VReSi4 (C2/m)

The starting structure is that of WSi2 (I4/mmm), with W replaced by equal parts of V and Re in one ordered arrangement.

The DFT code relaxed the cell in PBEsol, with the DFT code's soft PAW datasets, plane waves to 420 eV, Gaussian smearing of 0.1 eV. A copy was also relaxed with the machine-learned potential PET-OMat-S.

Computing times, on virtual CPUs of a shared Intel Xeon (Granite Rapids) server
Method | k-points | One run
PBEsol | 13×13×7 | 1.8 min on 2 CPUs
r2SCAN | 13×13×7 | 64 s on 2 CPUs
PET-OMat-S | n/a | under 1 s on 1 CPU
One run is the wall time to compute the 6-atom cell from scratch, at fixed geometry with those k-points, plus any analysis of its bands, orbitals and charges, which differs between methods.

The density of states is a broadened average over interpolated bands, and can be 20% or more from the value at the Fermi level itself.

Monoclinic, C2/m (No. 12), with a = 8.277 Å, b = 3.133 Å, c = 6.299 Å, β = 112.3°
Si 4i (0.337, 0, 0.178), 4i (0.334, 0, 0.659)
V 2c (0, 0, 1/2)
Re 2a (0, 0, 0)

At 0 K, PBEsol finds no imaginary vibration at the zone centre.

Property | PBEsol | PET-OMat-S
Formation energy (eV/atom) | −0.544 | −0.444
Volume per atom (Å³) | 12.60 | 12.92
Bulk modulus (GPa) | n/a | 208
Density of states at E_F (states/eV per atom) | 0.15 | n/a
Highest phonon at Γ (cm⁻¹) | 470 | 455

It has no band gap in PBEsol, and the states at the Fermi level are mainly V d and Re d.